Relaxed structures: CSe2

The crystal structure of CSe2 was changed from Cmce to octahedral (1T), trigonal prismatic (2H) or pyrite. The composition was held, and the atoms and the lattice relaxed within each structure's symmetry.

CSe2 (Cmce), relaxed in rVV10 (Quantum ESPRESSO):
{"group": "Cmce", "cell": {"a": 6.423, "b": 5.693, "c": 9.02}, "sites": [["C", "4a", 0, 0, 0], ["Se", "8f", 0, 0.2205, 0.1301]]}

CSe2 (Cmce), relaxed in LDA (GPAW):
{"group": "Cmce", "cell": {"a": 6.025, "b": 5.472, "c": 8.768}, "sites": [["C", "4a", 0, 0, 0], ["Se", "8f", 0, 0.2231, 0.1346]]}

CSe2 (P-3m1), unstable to distortion according to a learned potential, relaxed in rVV10 (Quantum ESPRESSO):
{"group": "P-3m1", "cell": {"a": 3.155, "c": 6.096}, "sites": [["C", "1a", 0, 0, 0], ["Se", "2d", "1/3", "2/3", 0.2315]]}

CSe2 (P63/mmc), unstable to distortion according to a learned potential, relaxed in rVV10 (Quantum ESPRESSO):
{"group": "P6_3/mmc", "cell": {"a": 3.113, "c": 12.295}, "sites": [["C", "2c", "1/3", "2/3", 0.25], ["Se", "4f", "1/3", "2/3", 0.6249]]}

CSe2 (P63/mmc), unstable to distortion according to a learned potential, relaxed in LDA (GPAW):
{"group": "P6_3/mmc", "cell": {"a": 2.975, "c": 11.79}, "sites": [["C", "2c", "1/3", "2/3", 0.25], ["Se", "4f", "1/3", "2/3", 0.6243]]}

CSe2 (Pa-3), unstable to distortion according to a learned potential, relaxed in rVV10 (Quantum ESPRESSO):
{"group": "Pa-3", "cell": {"a": 6.031}, "sites": [["C", "4a", 0, 0, 0], ["Se", "8c", 0.1162, 0.6162, 0.8838]]}

CSe2 (Pa-3), unstable to distortion according to a learned potential, relaxed in LDA (GPAW):
{"group": "Pa-3", "cell": {"a": 5.635}, "sites": [["C", "4a", 0, 0, 0], ["Se", "8c", 0.1403, 0.6403, 0.8597]]}
